Relaxed structures: LuScTa2O8

In LuScTa2O8, one Ta atom in 4 (site 1 of 2) was replaced by Nb, W or Ir. All runs used one cell of 24 atoms, in which the atoms and the lattice relaxed.

Nb substituting for Ta (site 1 of 2) in LuScTa2O8 (P2), 1 in 4, relaxed in PBEsol (VASP):
24
Lattice="-4.5342 0 -5.2628 5.2435 0 -4.9892 4.8888 -5.6752 0.1368" pbc="T T T"
O 4.384 -5.057 -9.402
O 1.744 -0.647 -8.471
Lu 5.421 -4.599 -7.552
Ta 2.97 -1.813 -7.614
O -0.68 -0.647 -6.907
O 4.211 -0.651 -6.774
O 3.926 -3.396 -6.589
O 1.764 -2.252 -6.092
O 1.576 -5.057 -5.843
O 6.457 -5.057 -5.702
Nb 2.799 -3.877 -5.058
Sc 0.362 -1.063 -5.129
Sc 5.236 -1.063 -4.987
Ta 7.688 -3.847 -4.921
O 4.022 -5.057 -4.272
O -1.064 -2.256 -4.166
O 3.834 -2.252 -4.023
O 1.672 -3.396 -3.526
O 6.556 -3.397 -3.375
O 1.387 -0.651 -3.341
Ta 2.629 -1.813 -2.502
Lu 5.066 -4.602 -2.426
O 3.576 -3.397 -1.477
O 1.419 -2.256 -0.96

W substituting for Ta (site 1 of 2) in LuScTa2O8 (P2), 1 in 4, spin-polarized, relaxed in PBEsol (VASP):
24
Lattice="-4.5071 0 -5.2109 5.2909 0 -5.007 4.899 -5.6562 0.1019" pbc="T T T"
O 4.455 -5.063 -9.394
O 1.796 -0.639 -8.433
Lu 5.487 -4.56 -7.562
Ta 3.034 -1.8 -7.613
O -0.621 -0.639 -6.894
O 4.276 -0.625 -6.791
O 4.011 -3.37 -6.545
O 1.83 -2.274 -6.086
O 1.607 -5.059 -5.778
O 6.519 -5.063 -5.729
W 2.841 -3.826 -5.058
Sc 0.395 -1.065 -5.101
Ta 7.74 -3.847 -4.956
Sc 5.288 -1.065 -5.014
O 4.076 -5.059 -4.338
O -1.03 -2.264 -4.118
O 3.853 -2.274 -4.03
O 1.672 -3.37 -3.571
O 6.598 -3.383 -3.421
O 1.407 -0.625 -3.325
Lu 5.095 -4.56 -2.453
Ta 2.648 -1.8 -2.503
O 3.592 -3.383 -1.484
O 1.422 -2.264 -0.991

Ir substituting for Ta (site 1 of 2) in LuScTa2O8 (P2), 1 in 4, spin-polarized, relaxed in PBEsol (VASP):
24
Lattice="-4.4776 0 -5.2627 5.2554 0 -5.0549 4.8665 -5.6462 0.1039" pbc="T T T"
O 4.432 -5.051 -9.49
O 1.78 -0.673 -8.501
Ta 3.043 -1.821 -7.686
Lu 5.45 -4.598 -7.634
O -0.614 -0.673 -6.976
O 4.265 -0.644 -6.844
O 3.925 -3.439 -6.708
O 1.815 -2.257 -6.116
O 1.632 -5.016 -5.878
O 6.468 -5.051 -5.779
Sc 0.347 -1.008 -5.16
Ir 2.822 -3.71 -5.107
Sc 5.297 -1.008 -5.054
Ta 7.689 -3.835 -5.003
O 4.013 -5.016 -4.335
O -1.012 -2.256 -4.155
O 3.829 -2.257 -4.098
O 1.719 -3.439 -3.506
O 6.536 -3.369 -3.483
O 1.379 -0.644 -3.37
Lu 5.061 -4.543 -2.476
Ta 2.601 -1.821 -2.527
O 3.586 -3.369 -1.468
O 1.401 -2.256 -1.004
